Relaxed structures: SiO2

Films of SiO2 with (100) faces were cut to different thicknesses. Each has the bulk's composition, and bare surfaces. The in-plane lattice was held at the bulk's, and all atoms relaxed.

The (100) surface of SiO2 (Pna21), 5.1 Å film, relaxed in PBEsol:
12
Lattice="7.0421 0 0 0 5.0396 0 0 0 17.2379" pbc="T T F"
O 7.019 1.246 7.375
O 0.023 3.766 7.374
O 2.442 0.012 7.645
O 4.6 2.531 7.645
Si 0.811 0.002 7.944
Si 6.231 2.522 7.944
Si 2.71 0.002 9.294
Si 4.332 2.522 9.294
O 1.079 0.012 9.593
O 5.963 2.532 9.593
O 3.544 1.246 9.863
O 3.498 3.766 9.863

The (100) surface of SiO2 (Pna21), 10.2 Å film, relaxed in PBEsol:
24
Lattice="7.0421 0 0 0 5.0396 0 0 0 22.3304" pbc="T T F"
O 2.393 0.373 6.671
O 6.732 0.996 7.188
O 0.362 3.602 7.199
Si 1.107 0.07 7.438
Si 6.386 2.479 7.531
O 5.004 2.776 8.234
O 1.185 0.173 9.111
Si 4.291 2.494 9.7
O 3.729 0.989 9.782
O 3.067 3.511 9.9
Si 2.485 5.02 10.048
O 5.512 2.714 10.742
O 1.991 0.194 11.589
Si 6.006 2.5 12.282
O 6.588 0.991 12.431
O 0.207 3.509 12.548
Si 0.77 5.014 12.63
O 4.706 2.693 13.22
O 1.483 0.256 14.097
Si 2.865 4.999 14.799
Si 4.628 2.59 14.893
O 3.883 1.082 15.131
O 3.211 3.516 15.143
O 5.914 2.892 15.659

The (100) surface of SiO2 (Pna21), 12.7 Å film, relaxed in PBEsol:
30
Lattice="7.0421 0 0 0 5.0396 0 0 0 24.8766" pbc="T T F"
O 2.455 0.418 6.633
O 0.437 3.623 7.133
O 6.796 1.015 7.177
Si 1.177 0.089 7.402
Si 6.468 2.505 7.505
O 5.112 2.819 8.249
O 1.259 0.158 9.076
O 3.806 0.981 9.707
Si 4.358 2.49 9.684
O 3.132 3.504 9.881
Si 2.563 5.021 10.013
O 5.536 2.689 10.776
O 2.091 0.234 11.551
Si 6.141 2.475 12.266
O 6.688 0.958 12.412
O 0.354 3.477 12.464
Si 0.901 4.994 12.611
O 4.951 2.753 13.325
O 1.506 0.169 14.101
Si 4.479 2.501 14.863
O 3.91 0.984 14.996
O 3.236 3.501 15.17
Si 2.684 5.01 15.192
O 5.783 2.678 15.801
O 1.93 0.299 16.628
Si 0.574 5.025 17.372
Si 5.865 2.609 17.475
O 6.605 1.103 17.744
O 0.246 3.535 17.7
O 4.587 2.938 18.244
